Relaxed structures: CaZnGa3

One point defect at a time was put into CaZnGa3: Ca-on-Zn antisite; Ga vacancy (5-fold site). The perfect cell has 25 atoms. Its lattice was held, and the atoms relaxed.

A neutral Ca-on-Zn antisite in CaZnGa3 (I-4m2), 25-atom cell, relaxed in r2SCAN:
{"group": "I-4", "cell": {"a": 9.347, "c": 10.907}, "sites": [["Ca", "2a", 0, 0, 0], ["Ca", "2d", 0, 0.5, 0.75], ["Ca", "8g", 0.0973, 0.7006, 0.4932], ["Ga", "2c", 0, 0.5, 0.25], ["Ga", "4e", 0, 0, 0.3886], ["Ga", "8g", 0.0979, 0.1992, 0.7469], ["Ga", "8g", 0.1088, 0.6989, 0.1153], ["Ga", "8g", 0.1099, 0.7196, 0.8928], ["Zn", "8g", 0.0894, 0.199, 0.2501]]}

A neutral Ca-on-Zn antisite in CaZnGa3 (I-4m2), 25-atom cell, relaxed in PBEsol:
{"group": "I-4", "cell": {"a": 9.28, "c": 10.873}, "sites": [["Ca", "2a", 0, 0, 0], ["Ca", "2d", 0, 0.5, 0.75], ["Ca", "8g", 0.0969, 0.7002, 0.4933], ["Ga", "2c", 0, 0.5, 0.25], ["Ga", "4e", 0, 0, 0.3891], ["Ga", "8g", 0.0979, 0.1996, 0.7467], ["Ga", "8g", 0.1083, 0.6993, 0.1151], ["Ga", "8g", 0.1095, 0.7194, 0.8931], ["Zn", "8g", 0.0899, 0.1989, 0.2506]]}

A neutral Ga vacancy (5-fold site) in CaZnGa3 (I-4m2), 25-atom cell, relaxed in r2SCAN:
24
Lattice="-2.0902 6.2705 5.4534 -6.2705 -2.0902 -5.4534 -6.2705 -2.0902 5.4534" pbc="T T T"
Zn -8.329 -2.172 -2.785
Ga -6.27 0 -2.739
Ca -8.348 -0.001 0.008
Ca -4.193 0.001 0.008
Ga -10.403 -2.092 1.269
Ga -6.252 2.12 1.268
Ga -2.138 2.092 1.269
Zn -6.27 0 2.71
Zn -10.482 0.082 2.668
Ga -8.439 2.073 2.673
Zn -6.093 4.186 2.827
Ga -8.357 -2.255 2.855
Ga -4.184 2.255 2.855
Ga -12.628 0.026 4.205
Ga -8.378 -0.043 4.202
Ga -4.163 0.043 4.202
Ga -8.274 4.154 4.205
Ca -6.28 -2.071 5.449
Ca -10.451 2.09 5.42
Ca -6.261 2.071 5.449
Ga -4.18 4.18 6.425
Ga -8.379 4.15 6.722
Ga -6.192 4.198 8.126
Zn -8.538 2.085 8.281

A neutral Ga vacancy (5-fold site) in CaZnGa3 (I-4m2), 25-atom cell, relaxed in PBEsol:
24
Lattice="-2.075 6.2251 5.4366 -6.2251 -2.075 -5.4366 -6.2251 -2.075 5.4366" pbc="T T T"
Zn -8.275 -2.178 -2.808
Ga -6.225 0 -2.733
Ca -8.256 -0.01 0.012
Ca -4.194 0.01 0.012
Ga -10.302 -2.073 1.27
Ga -6.193 2.115 1.281
Ga -2.148 2.073 1.27
Zn -10.401 0.103 2.629
Ga -8.41 2.06 2.627
Zn -6.225 0 2.713
Zn -6.082 4.16 2.845
Ga -8.296 -2.307 2.924
Ga -4.154 2.307 2.924
Ga -12.504 0.037 4.199
Ga -8.331 -0.042 4.182
Ga -4.119 0.042 4.182
Ga -8.246 4.113 4.199
Ca -6.212 -2.029 5.436
Ca -6.238 2.029 5.436
Ca -10.375 2.075 5.41
Ga -4.15 4.15 6.26
Ga -8.332 4.11 6.718
Ga -6.116 4.165 8.063
Zn -8.443 2.065 8.282
